Relaxed structures: TlTaS3

Films of TlTaS3 with (010) faces were cut to different thicknesses. Each has the bulk's composition, and bare surfaces. The in-plane lattice was held at the bulk's, and all atoms relaxed.

TlTaS3 (Pnma), relaxed in PBEsol (GPAW):
{"group": "Pnma", "cell": {"a": 9.089, "b": 3.473, "c": 14.132}, "sites": [["S", "4c", 0.0256, 0.25, 0.4002], ["S", "4c", 0.1851, 0.25, 0.9991], ["S", "4c", 0.2437, 0.75, 0.2167], ["Ta", "4c", 0.1614, 0.25, 0.5693], ["Tl", "4c", 0.0253, 0.75, 0.8274]]}

The (010) surface of TlTaS3 (Pnma), 3.5 Å film, relaxed in r2SCAN (VASP):
20
Lattice="14.4434 0 0 0 9.3339 0 0 0 14.7365" pbc="T T F"
S 7.048 3.145 6
S 13.498 4.113 6.016
S 0.173 7.812 6
S 8.168 8.78 6.016
S 2.532 2.512 6.586
S 4.69 7.179 6.586
Tl 12.164 0.133 6.84
Tl 9.501 4.8 6.84
Ta 7.86 1.467 7.213
Ta 13.805 6.134 7.213
Ta 0.639 3.2 7.523
Ta 6.583 7.866 7.523
Tl 4.943 4.534 7.896
Tl 2.279 9.201 7.896
S 9.753 2.155 8.15
S 11.912 6.822 8.15
S 6.276 0.554 8.721
S 14.27 1.522 8.736
S 0.946 5.221 8.721
S 7.395 6.189 8.736

The (010) surface of TlTaS3 (Pnma), 3.5 Å film, relaxed in PBEsol (GPAW):
20
Lattice="14.1425 0 0 0 9.0818 0 0 0 14.7365" pbc="T T F"
S 6.976 3.125 5.965
S 0.095 7.666 5.965
S 13.112 3.975 6.074
S 8.102 8.516 6.074
S 2.495 2.404 6.504
S 4.577 6.945 6.504
Tl 11.893 0.175 6.943
Tl 9.321 4.716 6.943
Ta 7.705 1.448 7.233
Ta 13.509 5.989 7.233
Ta 0.633 3.093 7.503
Ta 6.438 7.634 7.503
Tl 4.822 4.366 7.794
Tl 2.25 8.907 7.794
S 9.566 2.137 8.232
S 11.648 6.678 8.232
S 6.041 0.566 8.663
S 1.031 5.107 8.663
S 14.047 1.416 8.772
S 7.167 5.957 8.772

The (010) surface of TlTaS3 (Pnma), 5.2 Å film, relaxed in r2SCAN (VASP):
30
Lattice="14.4434 0 0 0 9.3339 0 0 0 16.473" pbc="T T F"
S 0.513 2.262 4.921
S 6.709 6.929 4.921
Tl 9.051 4.253 5.744
Tl 12.614 8.92 5.744
S 8.993 0.183 6.346
S 12.672 4.85 6.346
S 6.693 2.772 6.476
S 0.529 7.438 6.476
Ta 14.275 3.342 6.686
Ta 7.39 8.009 6.686
S 13.529 1.709 8.236
Ta 7.835 1.825 8.236
S 9.806 2.946 8.236
S 1.345 4.408 8.236
Tl 5.301 4.534 8.236
S 8.136 6.376 8.236
Ta 13.831 6.492 8.236
S 11.859 7.613 8.236
S 5.877 9.075 8.236
Tl 1.921 9.201 8.236
Ta 14.275 3.342 9.787
Ta 7.39 8.009 9.787
S 6.693 2.772 9.997
S 0.529 7.438 9.997
S 8.993 0.183 10.127
S 12.672 4.85 10.127
Tl 9.051 4.253 10.729
Tl 12.614 8.92 10.729
S 0.513 2.262 11.552
S 6.709 6.929 11.552

The (010) surface of TlTaS3 (Pnma), 5.2 Å film, relaxed in PBEsol (GPAW):
30
Lattice="14.1425 0 0 0 9.0818 0 0 0 16.473" pbc="T T F"
S 0.468 2.137 4.936
S 6.603 6.678 4.936
Tl 8.833 4.17 5.801
Tl 12.38 8.711 5.801
S 8.858 0.186 6.383
S 12.356 4.727 6.383
S 6.51 2.704 6.469
S 0.561 7.245 6.469
Ta 13.997 3.261 6.706
Ta 7.216 7.802 6.706
S 13.259 1.622 8.236
Ta 7.654 1.753 8.236
S 9.635 2.873 8.236
S 1.375 4.333 8.236
Tl 5.185 4.437 8.236
S 7.955 6.163 8.236
Ta 13.56 6.294 8.236
S 11.579 7.414 8.236
S 5.696 8.874 8.236
Tl 1.886 8.978 8.236
Ta 13.997 3.261 9.767
Ta 7.216 7.802 9.767
S 6.51 2.704 10.004
S 0.561 7.245 10.004
S 8.858 0.186 10.09
S 12.356 4.727 10.09
Tl 8.833 4.17 10.672
Tl 12.38 8.711 10.672
S 0.468 2.137 11.537
S 6.603 6.678 11.537

The (010) surface of TlTaS3 (Pnma), 6.9 Å film, relaxed in r2SCAN (VASP):
40
Lattice="14.4434 0 0 0 9.3339 0 0 0 18.2094" pbc="T T F"
S 2.468 2.557 5.869
S 4.754 7.224 5.869
Tl 10.158 4.262 6.02
Tl 11.507 8.929 6.02
S 13.462 4.345 6.066
S 8.203 9.012 6.066
S 7.342 3.148 6.266
S 14.323 7.815 6.266
Ta 0.818 3.36 7.115
Ta 6.403 8.027 7.115
Tl 4.69 4.455 7.503
Tl 2.531 9.122 7.503
Ta 8.07 1.586 7.665
S 10.318 1.941 7.723
Ta 13.595 6.253 7.665
S 11.347 6.608 7.723
S 5.69 0.402 8.419
S 1.531 5.069 8.419
S 0.162 1.698 8.569
S 7.06 6.365 8.569
S 7.384 2.969 9.64
S 14.281 7.636 9.64
S 12.912 4.264 9.79
S 8.753 8.931 9.79
S 3.096 2.726 10.487
Ta 0.849 3.081 10.544
S 4.126 7.393 10.487
Ta 6.373 7.748 10.544
Tl 11.912 0.212 10.706
Tl 9.753 4.878 10.706
Ta 8.04 1.307 11.094
Ta 13.625 5.974 11.094
S 0.12 1.519 11.943
S 7.101 6.186 11.943
S 6.24 0.322 12.143
S 0.981 4.989 12.143
Tl 2.936 0.405 12.19
Tl 4.285 5.072 12.19
S 9.69 2.11 12.34
S 11.975 6.777 12.34

The (010) surface of TlTaS3 (Pnma), 6.9 Å film, relaxed in PBEsol (GPAW):
40
Lattice="14.1425 0 0 0 9.0818 0 0 0 18.2094" pbc="T T F"
S 2.491 2.482 5.931
S 4.58 7.023 5.931
Tl 9.99 4.134 6.104
S 13.169 4.253 6.061
Tl 11.224 8.675 6.104
S 8.045 8.794 6.061
S 7.214 3.156 6.373
S 13.999 7.697 6.373
Ta 0.797 3.26 7.139
Ta 6.274 7.801 7.139
Tl 4.569 4.341 7.527
Tl 2.502 8.882 7.527
Ta 7.921 1.534 7.733
Ta 13.293 6.074 7.733
S 10.178 1.857 7.786
S 11.036 6.398 7.786
S 5.562 0.397 8.488
S 0.135 1.578 8.545
S 1.509 4.938 8.488
S 6.936 6.119 8.545
S 7.206 2.963 9.665
S 12.633 4.144 9.721
S 14.008 7.504 9.665
S 8.58 8.685 9.721
S 3.107 2.684 10.424
S 3.964 7.225 10.424
Ta 0.849 3.007 10.477
Ta 6.222 7.548 10.477
Tl 11.64 0.2 10.682
Tl 9.574 4.741 10.682
Ta 7.868 1.281 11.07
Ta 13.345 5.822 11.07
S 0.143 1.384 11.837
S 6.928 5.925 11.837
S 6.097 0.288 12.148
Tl 2.918 0.407 12.106
S 0.974 4.829 12.148
Tl 4.153 4.948 12.106
S 9.562 2.059 12.279
S 11.652 6.6 12.279
